Relaxed structures: AsRuO3

Biaxial strain was applied to AsRuO3 in the (0001) plane. Positive strain is tensile. Indices refer to the conventional cell of the ordered crystal (R3m). The atoms and the rest of the lattice relaxed, so that the only stress is the imposed one.

AsRuO3 (R3m), unstable to distortion according to a learned potential, relaxed in LDA (VASP):
{"group": "R3m", "cell": {"a": 5.532, "c": 7.057}, "sites": [["As", "3a", 0, 0, 0.5704], ["O", "9b", 0.0331, 0.5166, 0.4047], ["Ru", "3a", 0, 0, 0.9426]]}

AsRuO3 (R3m), -1.6% biaxial strain in the (0001) plane, relaxed in LDA (VASP):
{"group": "R3m", "cell": {"a": 5.443, "c": 7.247}, "sites": [["As", "3a", 0, 0, 0.574], ["O", "9b", 0.0307, 0.5154, 0.4047], ["Ru", "3a", 0, 0, 0.939]]}

AsRuO3 (R3m), -0.8% biaxial strain in the (0001) plane, relaxed in LDA (VASP):
{"group": "R3m", "cell": {"a": 5.488, "c": 7.152}, "sites": [["As", "3a", 0, 0, 0.5722], ["O", "9b", 0.0319, 0.516, 0.4047], ["Ru", "3a", 0, 0, 0.9408]]}

AsRuO3 (R3m), +0.8% biaxial strain in the (0001) plane, relaxed in LDA (VASP):
{"group": "R3m", "cell": {"a": 5.576, "c": 6.968}, "sites": [["As", "3a", 0, 0, 0.5687], ["O", "9b", 0.0342, 0.5171, 0.4047], ["Ru", "3a", 0, 0, 0.9443]]}

AsRuO3 (R3m), +1.6% biaxial strain in the (0001) plane, relaxed in LDA (VASP):
{"group": "R3m", "cell": {"a": 5.62, "c": 6.881}, "sites": [["As", "3a", 0, 0, 0.567], ["O", "9b", 0.0352, 0.5176, 0.4047], ["Ru", "3a", 0, 0, 0.9461]]}

AsRuO3 (R3m), +1.6% biaxial strain in the (0001) plane, other dimensions held, relaxed in LDA (VASP):
{"group": "R3m", "cell": {"a": 5.62, "c": 7.057}, "sites": [["As", "3a", 0, 0, 0.5726], ["O", "9b", 0.0339, 0.5169, 0.4038], ["Ru", "3a", 0, 0, 0.9432]]}
